Relaxed structures: CuS

The crystal structure of CuS was changed from P42/mmc to C2/c, Cccm or rocksalt. The composition was held, and the atoms and the lattice relaxed within each structure's symmetry.

CuS (C2/c), relaxed in PBEsol (Quantum ESPRESSO):
{"group": "C2/c", "cell": {"a": 4.232, "b": 5.502, "c": 5.733, "beta": 110.56}, "sites": [["Cu", "4c", 0.25, 0.25, 0], ["S", "4e", 0, 0.4343, 0.25]]}

CuS (Cccm), unstable to distortion according to a learned potential, relaxed in PBEsol (Quantum ESPRESSO):
{"group": "Cccm", "cell": {"a": 4.831, "b": 4.854, "c": 5.929}, "sites": [["Cu", "4e", 0.25, 0.25, 0], ["S", "4b", 0, 0.5, 0.25]]}
